Relaxed structures: SrGa2O4

In SrGa2O4, one O atom in 24 (site 1 of 3) was replaced by N or F. All runs used one cell of 42 atoms, in which the atoms and the lattice relaxed.

SrGa2O4 (Ama2), relaxed in r2SCAN:
{"group": "Ama2", "cell": {"a": 8.59, "b": 8.982, "c": 5.317}, "sites": [["Ga", "8c", 0.0524, 0.1767, 0.459], ["O", "4a", 0, 0, 0.3058], ["O", "4b", 0.25, 0.2195, 0.343], ["O", "8c", 0.0544, 0.1711, 0.8029], ["Sr", "4b", 0.25, 0.0054, 0]]}

SrGa2O4 (Ama2), relaxed in PBEsol:
{"group": "Ama2", "cell": {"a": 8.563, "b": 8.942, "c": 5.321}, "sites": [["Ga", "8c", 0.0522, 0.1772, 0.4597], ["O", "4a", 0, 0, 0.3023], ["O", "4b", 0.25, 0.2223, 0.3401], ["O", "8c", 0.056, 0.1698, 0.804], ["Sr", "4b", 0.25, 0.0063, 0.0027]]}

SrGa2O4 (Ama2), relaxed in r2SCAN+D3(BJ)-ATM:
{"group": "Ama2", "cell": {"a": 8.557, "b": 8.965, "c": 5.302}, "sites": [["Ga", "8c", 0.0523, 0.1768, 0.4591], ["O", "4a", 0, 0, 0.3052], ["O", "4b", 0.25, 0.2201, 0.3417], ["O", "8c", 0.0548, 0.1707, 0.8036], ["Sr", "4b", 0.25, 0.0043, 0.0002]]}

N substituting for O (site 1 of 3) in SrGa2O4 (Ama2), 1 in 24, spin-polarized, relaxed in r2SCAN:
42
Lattice="-8.6 -0.0379 0 0.0391 8.9967 0 0.0195 4.4983 -8.0075" pbc="T T T"
O -4.28 4.479 -6.391
N 0.02 4.498 -6.388
O -3.776 7.429 -6.391
O -0.398 7.487 -6.38
O -8.124 10.469 -6.38
O -4.746 10.526 -6.391
O -6.394 6.457 -6.184
O -2.128 11.498 -6.184
Ga -4.704 6.068 -5.561
Ga -3.818 11.888 -5.561
Ga -8.087 6.07 -5.544
Ga -0.435 11.886 -5.544
Sr -2.098 8.935 -5.329
Sr -6.424 9.021 -5.329
O -0.525 2.908 -3.709
O -3.846 2.954 -3.73
O -4.715 6.005 -3.73
O -8.036 6.051 -3.709
O -4.261 8.978 -3.71
O 0.039 8.997 -3.683
O -6.451 1.951 -3.506
O -2.11 7.007 -3.506
Ga -3.815 7.383 -2.903
Ga -0.413 7.403 -2.882
Ga -8.109 10.553 -2.882
Ga -4.707 10.572 -2.903
Sr -2.143 4.429 -2.654
Sr -6.418 4.53 -2.654
O -8.071 1.535 -1.058
O -4.706 1.52 -1.07
O -3.855 7.438 -1.07
O -0.49 7.424 -1.058
O -4.28 4.479 -1.023
O 0.02 4.498 -1.031
O -2.112 2.51 -0.817
O -6.449 6.449 -0.817
Ga -3.813 2.893 -0.213
Ga -0.413 2.906 -0.205
Ga -8.148 6.053 -0.205
Ga -4.748 6.066 -0.213
Sr -6.394 0.045 -0.054
Sr -2.167 8.913 -0.054

N substituting for O (site 1 of 3) in SrGa2O4 (Ama2), 1 in 24, spin-polarized, relaxed in PBEsol:
42
Lattice="-8.5732 -0.0341 0 0.0352 8.9477 0 0.0176 4.4739 -8.0164" pbc="T T T"
O -4.269 4.457 -6.414
N 0.018 4.474 -6.425
O -3.751 7.404 -6.391
O -0.412 7.45 -6.382
O -8.091 10.411 -6.382
O -4.752 10.458 -6.391
O -6.374 6.454 -6.204
O -2.129 11.407 -6.204
Ga -4.688 6.041 -5.56
Ga -3.815 11.821 -5.56
Ga -8.064 6.027 -5.548
Ga -0.439 11.834 -5.548
Sr -2.094 8.879 -5.319
Sr -6.409 8.983 -5.319
O -0.542 2.906 -3.708
O -3.822 2.953 -3.726
O -7.996 6.008 -3.708
O -4.716 5.961 -3.726
O -4.251 8.931 -3.732
O 0.035 8.948 -3.712
O -6.433 1.969 -3.528
O -2.105 6.944 -3.528
Ga -3.805 7.341 -2.9
Ga -0.411 7.357 -2.885
Ga -8.092 10.504 -2.885
Ga -4.698 10.52 -2.9
Sr -2.14 4.398 -2.641
Sr -6.398 4.516 -2.641
O -8.033 1.518 -1.059
O -4.711 1.502 -1.064
O -3.827 7.412 -1.064
O -0.505 7.396 -1.059
O -4.269 4.457 -1.042
O 0.018 4.474 -1.046
O -2.108 2.47 -0.834
O -6.43 6.444 -0.834
Ga -3.805 2.874 -0.208
Ga -0.412 2.883 -0.203
Ga -8.126 6.031 -0.203
Ga -4.733 6.04 -0.208
Sr -6.381 0.057 -0.034
Sr -2.157 8.857 -0.034

N substituting for O (site 1 of 3) in SrGa2O4 (Ama2), 1 in 24, spin-polarized, relaxed in r2SCAN+D3(BJ)-ATM:
42
Lattice="-8.5647 -0.0358 0 0.0368 8.9813 0 0.0184 4.4907 -7.9848" pbc="T T T"
O -4.264 4.473 -6.375
N 0.018 4.491 -6.373
O -3.759 7.422 -6.368
O -0.4 7.48 -6.358
O -8.091 10.447 -6.358
O -4.732 10.505 -6.368
O -6.37 6.45 -6.176
O -2.121 11.477 -6.176
Ga -8.059 6.062 -5.527
Ga -4.685 6.058 -5.544
Ga -3.806 11.869 -5.544
Ga -0.433 11.865 -5.527
Sr -2.091 8.931 -5.314
Sr -6.4 8.995 -5.314
O -0.529 2.905 -3.695
O -3.825 2.954 -3.716
O -7.999 6.041 -3.695
O -4.703 5.992 -3.716
O -4.246 8.963 -3.702
O 0.037 8.981 -3.674
O -6.425 1.955 -3.504
O -2.103 6.99 -3.504
Ga -3.802 7.371 -2.894
Ga -0.412 7.39 -2.872
Ga -8.079 10.537 -2.872
Ga -4.689 10.556 -2.894
Sr -2.135 4.432 -2.645
Sr -6.393 4.514 -2.645
O -8.034 1.531 -1.052
O -4.691 1.515 -1.064
O -3.837 7.431 -1.064
O -0.494 7.414 -1.052
O -4.264 4.473 -1.023
O 0.018 4.491 -1.032
O -2.104 2.502 -0.82
O -6.424 6.444 -0.82
Ga -3.8 2.889 -0.211
Ga -0.41 2.901 -0.203
Ga -8.118 6.044 -0.203
Ga -4.728 6.057 -0.211
Sr -6.369 0.037 -0.053
Sr -2.159 8.908 -0.053

N substituting for O (site 1 of 3) in SrGa2O4 (Ama2), 1 in 24, spin-polarized, relaxed in HSE06:
42
Lattice="-8.6411 -0.0437 0 0.0453 8.9887 0 0.0227 4.4943 -8.0481" pbc="T T T"
O -4.298 4.473 -6.416
N 0.023 4.494 -6.41
O -3.783 7.408 -6.436
O -0.404 7.464 -6.424
O -8.147 10.47 -6.424
O -4.767 10.526 -6.436
O -6.417 6.458 -6.203
O -2.133 11.476 -6.203
Ga -8.112 6.068 -5.572
Ga -4.723 6.064 -5.592
Ga -3.827 11.87 -5.592
Ga -0.438 11.865 -5.572
Sr -2.103 8.886 -5.352
Sr -6.447 9.048 -5.352
O -3.863 2.937 -3.761
O -4.733 6.008 -3.761
O -0.529 2.894 -3.738
O -8.067 6.051 -3.738
O -4.275 8.967 -3.721
O 0.045 8.989 -3.693
O -6.482 1.946 -3.509
O -2.114 6.999 -3.509
Ga -3.825 7.371 -2.919
Ga -0.412 7.394 -2.897
Ga -8.139 10.54 -2.897
Ga -4.726 10.563 -2.919
Sr -2.154 4.385 -2.661
Sr -6.442 4.56 -2.661
O -8.109 1.536 -1.073
O -4.731 1.528 -1.086
O -3.865 7.417 -1.086
O -0.487 7.409 -1.073
O -4.298 4.473 -1.021
O 0.023 4.494 -1.026
O -2.121 2.504 -0.814
O -6.475 6.441 -0.814
Ga -3.825 2.885 -0.217
Ga -0.418 2.9 -0.208
Ga -8.178 6.045 -0.208
Ga -4.771 6.06 -0.217
Sr -6.423 0.082 -0.048
Sr -2.173 8.863 -0.048

F substituting for O (site 1 of 3) in SrGa2O4 (Ama2), 1 in 24, relaxed in r2SCAN:
42
Lattice="-8.6548 -0.0563 0 0.0584 9.0048 0 0.0292 4.5024 -8.0129" pbc="T T T"
O -4.298 4.474 -6.419
O -0.528 7.401 -6.4
O -3.91 7.456 -6.407
O -4.628 10.498 -6.407
O -8.01 10.553 -6.4
F 0.029 4.502 -6.315
O -6.488 6.371 -6.211
O -2.05 11.582 -6.211
Ga -4.768 6.043 -5.575
Ga -3.77 11.91 -5.575
Ga -8.138 6.182 -5.484
Ga -0.4 11.771 -5.484
Sr -2.214 8.885 -5.339
Sr -6.325 9.069 -5.339
O -3.807 2.926 -3.744
O -0.408 2.968 -3.689
O -8.188 5.98 -3.689
O -4.79 6.022 -3.744
O -4.269 8.977 -3.73
O 0.058 9.005 -3.727
O -6.459 1.921 -3.471
O -2.138 7.028 -3.471
Ga -3.864 7.378 -2.899
Ga -0.435 7.445 -2.859
Ga -8.103 10.508 -2.859
Ga -4.674 10.575 -2.899
Sr -2.132 4.442 -2.662
Sr -6.465 4.506 -2.662
O -4.694 1.485 -1.064
O -4.298 4.474 -1.079
O -3.903 7.464 -1.064
O -8.155 1.46 -1.021
O 0.029 4.502 -1.021
O -0.442 7.489 -1.021
O -2.138 2.526 -0.833
O -6.458 6.423 -0.833
Ga -3.846 2.905 -0.23
Ga -0.432 2.902 -0.227
Ga -8.164 6.046 -0.227
Ga -4.751 6.044 -0.23
Sr -6.316 9 -0.089
Sr -2.222 8.954 -0.089

F substituting for O (site 1 of 3) in SrGa2O4 (Ama2), 1 in 24, relaxed in PBEsol:
42
Lattice="-8.6312 -0.0666 0 0.0692 8.9664 0 0.0346 4.4832 -8.0201" pbc="T T T"
O -4.281 4.45 -6.439
O -3.879 7.432 -6.405
O -0.539 7.378 -6.402
O -4.614 10.435 -6.405
O -7.954 10.489 -6.402
F 0.035 4.483 -6.32
O -6.462 6.362 -6.239
O -2.031 11.504 -6.239
Ga -4.748 6.017 -5.575
Ga -3.745 11.849 -5.575
Ga -8.105 6.16 -5.483
Ga -0.388 11.706 -5.483
Sr -2.201 8.831 -5.329
Sr -6.292 9.035 -5.329
O -4.246 8.933 -3.75
O -3.778 2.922 -3.74
O -0.423 2.964 -3.686
O -8.139 5.936 -3.686
O -4.784 5.977 -3.74
O 0.069 8.966 -3.748
O -6.439 1.932 -3.493
O -2.123 6.968 -3.493
Ga -3.847 7.336 -2.898
Ga -0.425 7.41 -2.858
Ga -8.067 10.457 -2.858
Ga -4.646 10.53 -2.898
Sr -2.123 4.408 -2.65
Sr -6.439 4.491 -2.65
O -4.684 1.46 -1.06
O -4.281 4.45 -1.096
O -3.878 7.44 -1.06
O -8.107 1.432 -1.017
O 0.035 4.483 -1.04
O -0.455 7.468 -1.017
O -2.125 2.487 -0.851
O -6.437 6.413 -0.851
Ga -3.829 2.884 -0.225
Ga -0.423 2.884 -0.225
Ga -8.14 6.016 -0.225
Ga -4.733 6.016 -0.225
Sr -6.347 -0.002 -0.08
Sr -2.215 8.902 -0.08

F substituting for O (site 1 of 3) in SrGa2O4 (Ama2), 1 in 24, relaxed in r2SCAN+D3(BJ)-ATM:
42
Lattice="-8.6197 -0.0521 0 0.0538 8.9867 0 0.0269 4.4933 -7.9892" pbc="T T T"
O -4.283 4.467 -6.401
O -3.896 7.448 -6.384
O -0.536 7.389 -6.378
O -7.976 10.532 -6.378
O -4.616 10.473 -6.384
F 0.027 4.493 -6.309
O -6.467 6.368 -6.198
O -2.045 11.553 -6.198
Ga -4.752 6.034 -5.558
Ga -3.76 11.888 -5.558
Ga -8.113 6.172 -5.467
Ga -0.399 11.75 -5.467
Sr -2.207 8.881 -5.323
Sr -6.305 9.04 -5.323
O -3.787 2.925 -3.729
O -0.407 2.968 -3.674
O -8.158 5.966 -3.674
O -4.779 6.01 -3.729
O -4.256 8.961 -3.719
O 0.054 8.987 -3.723
O -6.433 1.924 -3.467
O -2.133 7.011 -3.467
Ga -3.853 7.365 -2.888
Ga -4.659 10.556 -2.888
Ga -0.436 7.431 -2.849
Ga -8.077 10.491 -2.849
Sr -2.124 4.444 -2.655
Sr -6.442 4.491 -2.655
O -4.684 1.481 -1.056
O -4.283 4.467 -1.079
O -3.882 7.453 -1.056
O -8.124 1.454 -1.014
O 0.027 4.493 -1.022
O -0.442 7.48 -1.014
O -2.132 2.517 -0.839
O -6.434 6.418 -0.839
Ga -3.834 2.901 -0.228
Ga -0.432 2.897 -0.226
Ga -8.134 6.038 -0.226
Ga -4.732 6.034 -0.228
Sr -2.211 8.947 -0.086
Sr -6.301 8.975 -0.086

F substituting for O (site 1 of 3) in SrGa2O4 (Ama2), 1 in 24, relaxed in HSE06:
42
Lattice="-8.7009 -0.0686 0 0.0714 9.0028 0 0.0357 4.5014 -8.0585" pbc="T T T"
O -4.315 4.467 -6.451
O -3.909 7.431 -6.457
O -4.649 10.506 -6.457
O -0.513 7.388 -6.446
O -8.045 10.549 -6.446
F 0.036 4.501 -6.315
O -6.508 6.358 -6.241
O -2.05 11.579 -6.241
Ga -4.786 6.039 -5.612
Ga -3.772 11.898 -5.612
Ga -8.159 6.178 -5.517
Ga -0.399 11.759 -5.517
Sr -2.214 8.828 -5.36
Sr -6.344 9.109 -5.36
O -3.827 2.91 -3.78
O -4.802 6.025 -3.78
O -0.425 2.945 -3.721
O -8.205 5.99 -3.721
O -4.279 8.969 -3.748
O 0.071 9.003 -3.728
O -6.493 1.914 -3.476
O -2.136 7.021 -3.476
Ga -3.871 7.367 -2.922
Ga -0.428 7.438 -2.873
Ga -8.13 10.499 -2.873
Ga -4.687 10.57 -2.922
Sr -2.142 4.396 -2.671
Sr -6.487 4.538 -2.671
O -4.707 1.489 -1.087
O -4.315 4.467 -1.075
O -3.922 7.445 -1.087
O -8.183 1.462 -1.036
O 0.036 4.501 -1.017
O -0.446 7.472 -1.036
O -2.14 2.521 -0.825
O -6.489 6.413 -0.825
Ga -3.854 2.895 -0.235
Ga -0.429 2.899 -0.228
Ga -8.201 6.036 -0.228
Ga -4.776 6.039 -0.235
Sr -6.391 0.024 -0.091
Sr -2.239 8.91 -0.091
